Relaxed structures: Ir7Al

In Ir7Al, one Al atom in 4 was replaced by Zn, Sn or Hg. All runs used one cell of 32 atoms, in which the atoms and the lattice relaxed.

Ir7Al (Fm-3m), relaxed in PBEsol+SOC (our DFT code):
{"group": "Fm-3m", "cell": {"a": 7.647}, "sites": [["Al", "4b", 0, 0, 0.5], ["Ir", "4a", 0, 0, 0], ["Ir", "24d", 0, 0.25, 0.25]]}

Ir7Al (Fm-3m), relaxed in r2SCAN+SOC (our DFT code):
{"group": "Fm-3m", "cell": {"a": 7.672}, "sites": [["Al", "4b", 0, 0, 0.5], ["Ir", "4a", 0, 0, 0], ["Ir", "24d", 0, 0.25, 0.25]]}

Ir7Al (Fm-3m), relaxed in HSE12 (our DFT code):
{"group": "Fm-3m", "cell": {"a": 7.621}, "sites": [["Al", "4b", 0, 0, 0.5], ["Ir", "4a", 0, 0, 0], ["Ir", "24d", 0, 0.25, 0.25]]}

Ir7Al (Fm-3m), relaxed in HSE06 (our DFT code):
{"group": "Fm-3m", "cell": {"a": 7.633}, "sites": [["Al", "4b", 0, 0, 0.5], ["Ir", "4a", 0, 0, 0], ["Ir", "24d", 0, 0.25, 0.25]]}

Zn substituting for Al in Ir7Al (Fm-3m), 1 in 4, relaxed in r2SCAN (our DFT code):
{"group": "Pm-3m", "cell": {"a": 7.669}, "sites": [["Al", "3d", 0, 0, 0.5], ["Ir", "1a", 0, 0, 0], ["Ir", "3c", 0, 0.5, 0.5], ["Ir", "12i", 0, 0.25, 0.25], ["Ir", "12j", 0.2489, 0.2489, 0.5], ["Zn", "1b", 0.5, 0.5, 0.5]]}

Zn substituting for Al in Ir7Al (Fm-3m), 1 in 4, relaxed in PBEsol (VASP):
{"group": "Pm-3m", "cell": {"a": 7.649}, "sites": [["Al", "3d", 0, 0, 0.5], ["Ir", "1a", 0, 0, 0], ["Ir", "3c", 0, 0.5, 0.5], ["Ir", "12i", 0, 0.25, 0.25], ["Ir", "12j", 0.2491, 0.2491, 0.5], ["Zn", "1b", 0.5, 0.5, 0.5]]}

Zn substituting for Al in Ir7Al (Fm-3m), 1 in 4, relaxed in PBEsol+SOC (our DFT code):
{"group": "Pm-3m", "cell": {"a": 7.647}, "sites": [["Al", "3d", 0, 0, 0.5], ["Ir", "1a", 0, 0, 0], ["Ir", "3c", 0, 0.5, 0.5], ["Ir", "12i", 0, 0.25, 0.25], ["Ir", "12j", 0.2491, 0.2491, 0.5], ["Zn", "1b", 0.5, 0.5, 0.5]]}

Zn substituting for Al in Ir7Al (Fm-3m), 1 in 4, relaxed in HSE12 (our DFT code):
{"group": "Pm-3m", "cell": {"a": 7.622}, "sites": [["Al", "3d", 0, 0, 0.5], ["Ir", "1a", 0, 0, 0], ["Ir", "3c", 0, 0.5, 0.5], ["Ir", "12i", 0, 0.25, 0.25], ["Ir", "12j", 0.2486, 0.2486, 0.5], ["Zn", "1b", 0.5, 0.5, 0.5]]}

Zn substituting for Al in Ir7Al (Fm-3m), 1 in 4, relaxed in HSE06 (our DFT code):
{"group": "Pm-3m", "cell": {"a": 7.635}, "sites": [["Al", "3d", 0, 0, 0.5], ["Ir", "1a", 0, 0, 0], ["Ir", "3c", 0, 0.5, 0.5], ["Ir", "12i", 0, 0.25, 0.25], ["Ir", "12j", 0.2486, 0.2486, 0.5], ["Zn", "1b", 0.5, 0.5, 0.5]]}

Sn substituting for Al in Ir7Al (Fm-3m), 1 in 4, relaxed in r2SCAN (our DFT code):
{"group": "Pm-3m", "cell": {"a": 7.699}, "sites": [["Al", "3d", 0, 0, 0.5], ["Ir", "1a", 0, 0, 0], ["Ir", "3c", 0, 0.5, 0.5], ["Ir", "12i", 0, 0.2496, 0.2496], ["Ir", "12j", 0.2457, 0.2457, 0.5], ["Sn", "1b", 0.5, 0.5, 0.5]]}

Sn substituting for Al in Ir7Al (Fm-3m), 1 in 4, relaxed in PBEsol (VASP):
{"group": "Pm-3m", "cell": {"a": 7.679}, "sites": [["Al", "3d", 0, 0, 0.5], ["Ir", "1a", 0, 0, 0], ["Ir", "3c", 0, 0.5, 0.5], ["Ir", "12i", 0, 0.2496, 0.2496], ["Ir", "12j", 0.2458, 0.2458, 0.5], ["Sn", "1b", 0.5, 0.5, 0.5]]}

Sn substituting for Al in Ir7Al (Fm-3m), 1 in 4, relaxed in PBEsol+SOC (our DFT code):
{"group": "Pm-3m", "cell": {"a": 7.677}, "sites": [["Al", "3d", 0, 0, 0.5], ["Ir", "1a", 0, 0, 0], ["Ir", "3c", 0, 0.5, 0.5], ["Ir", "12i", 0, 0.2497, 0.2497], ["Ir", "12j", 0.2454, 0.2454, 0.5], ["Sn", "1b", 0.5, 0.5, 0.5]]}

Sn substituting for Al in Ir7Al (Fm-3m), 1 in 4, relaxed in HSE12 (our DFT code):
{"group": "Pm-3m", "cell": {"a": 7.65}, "sites": [["Al", "3d", 0, 0, 0.5], ["Ir", "1a", 0, 0, 0], ["Ir", "3c", 0, 0.5, 0.5], ["Ir", "12i", 0, 0.2497, 0.2497], ["Ir", "12j", 0.2459, 0.2459, 0.5], ["Sn", "1b", 0.5, 0.5, 0.5]]}

Sn substituting for Al in Ir7Al (Fm-3m), 1 in 4, relaxed in HSE06 (our DFT code):
{"group": "Pm-3m", "cell": {"a": 7.663}, "sites": [["Al", "3d", 0, 0, 0.5], ["Ir", "1a", 0, 0, 0], ["Ir", "3c", 0, 0.5, 0.5], ["Ir", "12i", 0, 0.2497, 0.2497], ["Ir", "12j", 0.2458, 0.2458, 0.5], ["Sn", "1b", 0.5, 0.5, 0.5]]}

Hg substituting for Al in Ir7Al (Fm-3m), 1 in 4, relaxed in r2SCAN (our DFT code):
{"group": "Pm-3m", "cell": {"a": 7.701}, "sites": [["Al", "3d", 0, 0, 0.5], ["Hg", "1b", 0.5, 0.5, 0.5], ["Ir", "1a", 0, 0, 0], ["Ir", "3c", 0, 0.5, 0.5], ["Ir", "12i", 0, 0.2496, 0.2496], ["Ir", "12j", 0.2437, 0.2437, 0.5]]}

Hg substituting for Al in Ir7Al (Fm-3m), 1 in 4, relaxed in PBEsol (VASP):
{"group": "Pm-3m", "cell": {"a": 7.68}, "sites": [["Al", "3d", 0, 0, 0.5], ["Hg", "1b", 0.5, 0.5, 0.5], ["Ir", "1a", 0, 0, 0], ["Ir", "3c", 0, 0.5, 0.5], ["Ir", "12i", 0, 0.2496, 0.2496], ["Ir", "12j", 0.2439, 0.2439, 0.5]]}

Hg substituting for Al in Ir7Al (Fm-3m), 1 in 4, relaxed in PBEsol+SOC (our DFT code):
{"group": "Pm-3m", "cell": {"a": 7.676}, "sites": [["Al", "3d", 0, 0, 0.5], ["Hg", "1b", 0.5, 0.5, 0.5], ["Ir", "1a", 0, 0, 0], ["Ir", "3c", 0, 0.5, 0.5], ["Ir", "12i", 0, 0.2497, 0.2497], ["Ir", "12j", 0.2441, 0.2441, 0.5]]}

Hg substituting for Al in Ir7Al (Fm-3m), 1 in 4, relaxed in r2SCAN+SOC (our DFT code):
{"group": "Pm-3m", "cell": {"a": 7.703}, "sites": [["Al", "3d", 0, 0, 0.5], ["Hg", "1b", 0.5, 0.5, 0.5], ["Ir", "1a", 0, 0, 0], ["Ir", "3c", 0, 0.5, 0.5], ["Ir", "12i", 0, 0.2497, 0.2497], ["Ir", "12j", 0.2437, 0.2437, 0.5]]}

Hg substituting for Al in Ir7Al (Fm-3m), 1 in 4, relaxed in HSE12 (our DFT code):
{"group": "Pm-3m", "cell": {"a": 7.652}, "sites": [["Al", "3d", 0, 0, 0.5], ["Hg", "1b", 0.5, 0.5, 0.5], ["Ir", "1a", 0, 0, 0], ["Ir", "3c", 0, 0.5, 0.5], ["Ir", "12i", 0, 0.2497, 0.2497], ["Ir", "12j", 0.2439, 0.2439, 0.5]]}

Hg substituting for Al in Ir7Al (Fm-3m), 1 in 4, relaxed in HSE06 (our DFT code):
{"group": "Pm-3m", "cell": {"a": 7.664}, "sites": [["Al", "3d", 0, 0, 0.5], ["Hg", "1b", 0.5, 0.5, 0.5], ["Ir", "1a", 0, 0, 0], ["Ir", "3c", 0, 0.5, 0.5], ["Ir", "12i", 0, 0.2497, 0.2497], ["Ir", "12j", 0.2439, 0.2439, 0.5]]}
